Relaxed structures: P2Se

In P2Se, a fraction x of the Se atoms was replaced by S. Every composition used one cell of 12 atoms with 4 of these sites, and the atoms and the lattice relaxed.

P2Se (P21/m), relaxed in LDA (VASP):
{"group": "P2_1/m", "cell": {"a": 5.133, "b": 3.372, "c": 7.234, "beta": 108.85}, "sites": [["P", "2e", 0.0403, 0.75, 0.1091], ["P", "2e", 0.385, 0.25, 0.8649], ["Se", "2e", 0.3025, 0.75, 0.633]]}

P2Se (P21/m), relaxed in vdW-DF3-opt2 (Quantum ESPRESSO):
{"group": "P2_1/m", "cell": {"a": 5.257, "b": 3.414, "c": 7.388, "beta": 107.85}, "sites": [["P", "2e", 0.0364, 0.75, 0.108], ["P", "2e", 0.3823, 0.25, 0.8639], ["Se", "2e", 0.3067, 0.75, 0.6364]]}

P8Se3S (Cm), relaxed in rVV10 (our DFT code):
{"group": "Cm", "cell": {"a": 10.85, "b": 6.852, "c": 7.849, "beta": 114.94}, "sites": [["P", "2a", 0.0872, 0, 0.894], ["P", "2a", 0.0888, 0.5, 0.8952], ["P", "2a", 0.3665, 0.5, 0.855], ["P", "2a", 0.3671, 0, 0.8573], ["P", "4b", 0.1634, 0.2492, 0.1099], ["P", "4b", 0.3846, 0.2442, 0.1477], ["S", "2a", 0.4526, 0, 0.3483], ["Se", "2a", 0.4609, 0.5, 0.3739], ["Se", "4b", 0.2905, 0.2497, 0.6305]]}

P8Se3S (Cm), relaxed in vdW-DF3-opt2 (Quantum ESPRESSO):
{"group": "Cm", "cell": {"a": 10.514, "b": 6.759, "c": 7.598, "beta": 113.17}, "sites": [["P", "2a", 0.0888, 0, 0.8929], ["P", "2a", 0.0905, 0.5, 0.8935], ["P", "2a", 0.3656, 0.5, 0.8636], ["P", "2a", 0.3662, 0, 0.8649], ["P", "4b", 0.1616, 0.2495, 0.1115], ["P", "4b", 0.3854, 0.2446, 0.1394], ["S", "2a", 0.4545, 0, 0.345], ["Se", "2a", 0.4623, 0.5, 0.3695], ["Se", "4b", 0.2891, 0.2499, 0.6343]]}

P8Se3S (Cm), relaxed in r2SCAN+rVV10 (our DFT code):
{"group": "Cm", "cell": {"a": 10.574, "b": 6.709, "c": 7.691, "beta": 113.14}, "sites": [["P", "2a", 0.0875, 0, 0.8956], ["P", "2a", 0.0898, 0.5, 0.8969], ["P", "2a", 0.3674, 0.5, 0.8669], ["P", "2a", 0.3686, 0, 0.868], ["P", "4b", 0.1626, 0.2492, 0.1084], ["P", "4b", 0.3832, 0.2445, 0.136], ["S", "2a", 0.4522, 0, 0.3369], ["Se", "2a", 0.4591, 0.5, 0.3599], ["Se", "4b", 0.2919, 0.2497, 0.6436]]}

P4SeS (P-1), relaxed in r2SCAN+D3(BJ) (our DFT code):
{"group": "P-1", "cell": {"a": 6.218, "b": 6.222, "c": 7.608, "alpha": 70.51, "beta": 70.53, "gamma": 64.37}, "sites": [["P", "2i", 0.0862, 0.8374, 0.1078], ["P", "2i", 0.1393, 0.3791, 0.8638], ["P", "2i", 0.3723, 0.1121, 0.1351], ["P", "2i", 0.4102, 0.6615, 0.8931], ["S", "2i", 0.4536, 0.2029, 0.6606], ["Se", "2i", 0.0395, 0.289, 0.3627]]}

P4SeS (P-1), relaxed in rVV10 (our DFT code):
{"group": "P-1", "cell": {"a": 6.392, "b": 6.399, "c": 7.802, "alpha": 68.98, "beta": 68.99, "gamma": 63.98}, "sites": [["P", "2i", 0.086, 0.837, 0.1092], ["P", "2i", 0.1402, 0.3797, 0.8514], ["P", "2i", 0.3713, 0.1105, 0.1465], ["P", "2i", 0.4114, 0.6624, 0.8916], ["S", "2i", 0.4536, 0.2027, 0.6496], ["Se", "2i", 0.0377, 0.2876, 0.3762]]}

P4SeS (P-1), relaxed in LDA (VASP):
{"group": "P-1", "cell": {"a": 6.102, "b": 6.107, "c": 7.333, "alpha": 71.17, "beta": 71.2, "gamma": 65.48}, "sites": [["P", "2i", 0.0889, 0.8395, 0.1115], ["P", "2i", 0.1417, 0.3816, 0.8613], ["P", "2i", 0.3696, 0.1092, 0.1375], ["P", "2i", 0.4083, 0.6591, 0.8891], ["S", "2i", 0.456, 0.2053, 0.6511], ["Se", "2i", 0.037, 0.2864, 0.3745]]}

P4SeS (P-1), relaxed in vdW-DF3-opt2 (Quantum ESPRESSO):
{"group": "P-1", "cell": {"a": 6.226, "b": 6.232, "c": 7.554, "alpha": 70.53, "beta": 70.54, "gamma": 64.93}, "sites": [["P", "2i", 0.0877, 0.8383, 0.1105], ["P", "2i", 0.1408, 0.3808, 0.8602], ["P", "2i", 0.3702, 0.1101, 0.1385], ["P", "2i", 0.4099, 0.6606, 0.8898], ["S", "2i", 0.4554, 0.2048, 0.653], ["Se", "2i", 0.0367, 0.2866, 0.3717]]}

P4SeS (P-1), relaxed in r2SCAN+rVV10 (our DFT code):
{"group": "P-1", "cell": {"a": 6.24, "b": 6.244, "c": 7.644, "alpha": 70.48, "beta": 70.5, "gamma": 64.28}, "sites": [["P", "2i", 0.0861, 0.8373, 0.1076], ["P", "2i", 0.1389, 0.3788, 0.8639], ["P", "2i", 0.3727, 0.1123, 0.135], ["P", "2i", 0.4103, 0.6616, 0.8933], ["S", "2i", 0.453, 0.2023, 0.6613], ["Se", "2i", 0.0402, 0.2896, 0.3619]]}

P8SeS3 (Cm), relaxed in rVV10 (our DFT code):
{"group": "Cm", "cell": {"a": 10.838, "b": 6.704, "c": 7.749, "beta": 115.15}, "sites": [["P", "2a", 0.1357, 0, 0.1502], ["P", "2a", 0.1369, 0.5, 0.1521], ["P", "2a", 0.4129, 0.5, 0.1119], ["P", "2a", 0.4147, 0, 0.1123], ["P", "4b", 0.1154, 0.245, 0.853], ["P", "4b", 0.3376, 0.2496, 0.8921], ["S", "2a", 0.0459, 0, 0.6475], ["S", "4b", 0.2058, 0.2498, 0.357], ["Se", "2a", 0.0365, 0.5, 0.6217]]}

P8SeS3 (Cm), relaxed in vdW-DF3-opt2 (Quantum ESPRESSO):
{"group": "Cm", "cell": {"a": 10.507, "b": 6.62, "c": 7.495, "beta": 113.41}, "sites": [["P", "2a", 0.1361, 0, 0.1422], ["P", "2a", 0.1373, 0.5, 0.1435], ["P", "2a", 0.411, 0.5, 0.114], ["P", "2a", 0.4128, 0, 0.1138], ["P", "4b", 0.1148, 0.2453, 0.861], ["P", "4b", 0.3394, 0.2499, 0.8905], ["S", "2a", 0.0442, 0, 0.6505], ["S", "4b", 0.2075, 0.2498, 0.3535], ["Se", "2a", 0.0353, 0.5, 0.6258]]}

P8SeS3 (Cm), relaxed in r2SCAN+rVV10 (our DFT code):
{"group": "Cm", "cell": {"a": 10.563, "b": 6.578, "c": 7.587, "beta": 113.37}, "sites": [["P", "2a", 0.1337, 0, 0.1384], ["P", "2a", 0.1353, 0.5, 0.1395], ["P", "2a", 0.4117, 0.5, 0.1104], ["P", "2a", 0.4141, 0, 0.111], ["P", "4b", 0.1168, 0.2452, 0.8646], ["P", "4b", 0.3383, 0.2495, 0.8938], ["S", "2a", 0.0467, 0, 0.659], ["S", "4b", 0.2048, 0.2496, 0.3446], ["Se", "2a", 0.0387, 0.5, 0.6356]]}

P2S (P21/m), relaxed in rVV10 (our DFT code):
{"group": "P2_1/m", "cell": {"a": 5.413, "b": 3.315, "c": 7.27, "beta": 106.99}, "sites": [["P", "2e", 0.0348, 0.75, 0.1113], ["P", "2e", 0.3721, 0.25, 0.8491], ["S", "2e", 0.3047, 0.75, 0.6403]]}

P2S (P21/m), relaxed in LDA (VASP):
{"group": "P2_1/m", "cell": {"a": 5.133, "b": 3.235, "c": 7.067, "beta": 109.26}, "sites": [["P", "2e", 0.044, 0.75, 0.1139], ["P", "2e", 0.3826, 0.25, 0.8586], ["S", "2e", 0.3098, 0.75, 0.6428]]}

P2S (P21/m), relaxed in vdW-DF3-opt2 (Quantum ESPRESSO):
{"group": "P2_1/m", "cell": {"a": 5.249, "b": 3.276, "c": 7.186, "beta": 108.49}, "sites": [["P", "2e", 0.0404, 0.75, 0.1131], ["P", "2e", 0.3805, 0.25, 0.8572], ["S", "2e", 0.3109, 0.75, 0.6437]]}

P2S (P21/m), relaxed in r2SCAN+rVV10 (our DFT code):
{"group": "P2_1/m", "cell": {"a": 5.276, "b": 3.256, "c": 7.265, "beta": 108.25}, "sites": [["P", "2e", 0.0349, 0.75, 0.1098], ["P", "2e", 0.3802, 0.25, 0.8611], ["S", "2e", 0.3143, 0.75, 0.6527]]}
